Relaxed structures: Si

One point defect at a time was put into pure Si: Si vacancy (site 1 of 2); Si vacancy (site 2 of 2); Si interstitial. The perfect cell has 32 atoms. Its lattice was held, and the atoms relaxed.

A neutral Si interstitial in Si (R-3), 32-atom cell, relaxed in PBE (GPAW):
33
Lattice="0 5.4582 -7.5586 4.7269 -2.7291 -7.5586 -4.7269 -2.7291 -7.5586" pbc="T T T"
Si 0.003 -0.041 -21.067
Si -0.071 0.058 -18.657
Si -1.422 -1.943 -15.599
Si 2.293 -0.362 -15.618
Si -0.932 2.138 -15.582
Si -0.051 -0.035 -15.32
Si 3.373 0.777 -13.805
Si -2.381 2.584 -13.757
Si -0.975 -3.343 -13.729
Si 0.113 0.043 -12.919
Si 1.548 1.892 -12.816
Si 0.854 -2.21 -12.729
Si -3.141 -0.909 -12.579
Si -1.899 0.96 -12.101
Si 3.852 -0.544 -11.881
Si -2.368 -3.095 -11.795
Si -1.491 3.632 -11.843
Si 1.36 -3.529 -10.826
Si 2.329 2.806 -10.808
Si -3.874 0.648 -10.667
Si 2.324 -0.097 -10.026
Si -1.014 2.132 -9.983
Si -1.449 -1.972 -9.915
Si -0.062 -0.06 -9.736
Si 2.324 -2.304 -9.035
Si 0.847 3.303 -9.039
Si -3.318 -0.876 -8.935
Si -0.102 -0.103 -7.357
Si 1.282 1.782 -7.298
Si 0.943 -2.197 -7.103
Si -2.412 0.22 -7.034
Si -0.015 -0.031 -4.054
Si -0.067 0.034 -1.644
